Computed properties of Mg3NiSi2O8 (Pmc21)

Mg3NiSi2O8 was modelled from Mg3FeSi2O8 (Pmc21) by replacing Fe by Co, then replacing Co by Ni.

We optimised the atoms and lattice with plane-wave PBEsol in VASP, keeping the symmetry. We then ran r2SCAN (VASP) on the result. For comparison we relaxed it with the machine-learned potential SevenNet-l3i5.

Computing times, on virtual CPUs of a shared server
Method | k-points | One run
PBEsol (VASP) | 6×7×3 | 3.4 min on 16 CPUs
r2SCAN (VASP) | 6×7×3 | 14 min on 16 CPUs
SevenNet-l3i5 | n/a | 1.7 s on 1 CPU
One run is the wall time to compute the 28-atom cell from scratch, at fixed geometry with those k-points, plus any analysis of its bands, orbitals and charges, which differs between methods.

The spins were started parallel, and another order may lie lower.

data_Mg3NiSi2O8
_symmetry_space_group_name_H-M 'Pmc21'
_symmetry_Int_Tables_number 26
_cell_length_a 5.966
_cell_length_b 4.757
_cell_length_c 10.091
_cell_angle_alpha 90
_cell_angle_beta 90
_cell_angle_gamma 90
loop_
_atom_site_label
_atom_site_fract_x
_atom_site_fract_y
_atom_site_fract_z
O1 0.28 0.5243 0.3354
O2 0.2191 0.029 0.1642
O3 0.5 0.0187 0.4077
O4 0 0.5238 0.0913
O5 0.5 0.4715 0.0547
O6 0 0.0313 0.9455
Mg1 0 0.7431 0.2756
Mg2 0.251 0.2464 0.5003
Si1 0.5 0.6766 0.4045
Si2 0 0.1826 0.0945
Ni1 0.5 0.2461 0.2265

Property | Method and value
Band gap (eV) | PBEsol gives 1.41, r2SCAN gives 3.08
Formation energy (eV/atom) | PBEsol gives −2.577
Spin moment per atom (μB) | PBEsol gives 0.14, r2SCAN gives 0.14
Volume per atom (Å³) | PBEsol gives 10.23, SevenNet-l3i5 gives 10.60
Bulk modulus (GPa) | SevenNet-l3i5 gives 120

In PBEsol the valence edge is mainly Ni d; the conduction edge is mainly Ni d.

At 0 K, SevenNet-l3i5 finds no imaginary vibration in a supercell of 56 atoms.